Magnetic moments of RbSrFeO3 (Cmce)

The starting structure is that of KBaFeO3 (Cmce), with Ba replaced by Sr, and K replaced by Rb.

Method
VASP relaxed the atoms and the lattice in PBE+U, with PBE PAW potentials (O, Fe_pv, Rb_sv, Sr_sv), a 520 eV cutoff, Gaussian smearing of 0.05 eV, U = 5.3 eV on Fe d and 4×4×2 k-points along the computed cell's own vectors. r2SCAN was run once at that geometry, with no U, from the same starting spins. The spins are collinear and spin–orbit coupling is left out, so no moment has an orbital part. An atom's moment is the part within a sphere round it, so the atoms' moments needn't add up to the cell's. In a test, such moments on V to Ni lay typically 0.2 to 0.4 μB from measured ordered moments. In a test, a search of spin orders like the one below ended with antiparallel spins for three in four known antiferromagnets, and with parallel ones for seven in eight ferromagnets.

Computing times, on virtual CPUs of a shared Intel Xeon server
Method | k-points | Work | Runs | Total CPU time
PBE+U (VASP) | 4×4×2 | 1 cell of 24 atoms, relaxed | 6 | 3.2 h
r2SCAN (VASP) | 4×4×2 | 1 cell of 24 atoms, fixed geometry | 1 | 68 min
A total includes any relaxation, mostly from another method's geometry, and further runs for band edges, spin states, other properties or references, whose cells and meshes can differ.

A machine-learned potential finds that the relaxed structure, once disturbed, distorts and gains about 12 meV per atom or more. The PBE+U formation energy is against the pure elements, each relaxed by the same method but with no U on Fe. It includes the fitted corrections of Wang et al. (2021) that the Materials Project uses: −0.687 eV for each O and −2.256 eV for each Fe. In a test on known compounds, such values lay typically 0.05 eV per atom from measured enthalpies, and over 0.18 in one case of ten. It doesn't show whether the crystal is stable against other compounds.

Structure
The crystal is orthorhombic (Cmce). Its 24-atom cell in JSON:
{"lattice_angstrom": [[2.9326, -5.7353, 0.0], [2.9326, 5.7353, 0.0], [0.0, 0.0, 12.542]], "species": ["O", "O", "O", "O", "O", "O", "O", "O", "O", "O", "O", "O", "Fe", "Fe", "Fe", "Fe", "Rb", "Rb", "Rb", "Rb", "Sr", "Sr", "Sr", "Sr"], "fractional": [[0.4737, 0.0263, 0.25], [0.0263, 0.4737, 0.75], [0.5263, 0.9737, 0.75], [0.9737, 0.5263, 0.25], [0.9291, 0.0709, 0.3835], [0.0709, 0.9291, 0.6165], [0.5709, 0.4291, 0.8835], [0.1791, 0.8209, 0.0395], [0.6791, 0.3209, 0.4605], [0.3209, 0.6791, 0.5395], [0.8209, 0.1791, 0.9605], [0.4291, 0.5709, 0.1165], [0.7283, 0.2717, 0.8383], [0.2283, 0.7717, 0.6617], [0.2717, 0.7283, 0.1617], [0.7717, 0.2283, 0.3383], [0.9622, 0.0378, 0.1447], [0.0378, 0.9622, 0.8553], [0.5378, 0.4622, 0.6447], [0.4622, 0.5378, 0.3553], [0.1442, 0.8558, 0.4216], [0.3558, 0.6442, 0.9216], [0.6442, 0.3558, 0.0784], [0.8558, 0.1442, 0.5784]]}

Spin moments in μB, in the same order of atoms:
PBE+U: 0.00 0.00 0.00 0.00 0.16 −0.16 0.16 −0.19 0.19 −0.19 0.19 −0.16 4.11 −4.11 −4.11 4.11 0.00 0.00 0.00 0.00 0.00 0.00 0.00 0.00
r2SCAN: 0.00 0.00 0.00 0.00 0.20 −0.20 0.20 −0.24 0.24 −0.24 0.24 −0.20 3.86 −3.86 −3.86 3.86 0.00 0.00 0.00 0.00 0.01 0.01 −0.01 −0.01

Results
Net spin moment of the 24-atom cell: PBE+U gives 0.00 μB, r2SCAN gives 0.00 μB
Formation energy: PBE+U gives −2.204 eV/atom
Volume: PBE+U gives 17.58 Å³ per atom

In PBE+U the state given has antiparallel spins that cancel, and a gap at the computed k-points. Its spins started with sizes of 5 μB on Fe. The crystal was first relaxed from a start with parallel spins, and two other patterns of signs were then tried at that geometry. The lower lay 105 meV per atom of Fe below the first state, so it was relaxed in its turn and is the one given. The first had parallel spins, with a net moment of 20.00 μB for this cell. An order that wasn't tried may lie lower. The relaxation kept the symmetry of the atoms and their starting spins. Any distortions of under 0.02 Å were then averaged out.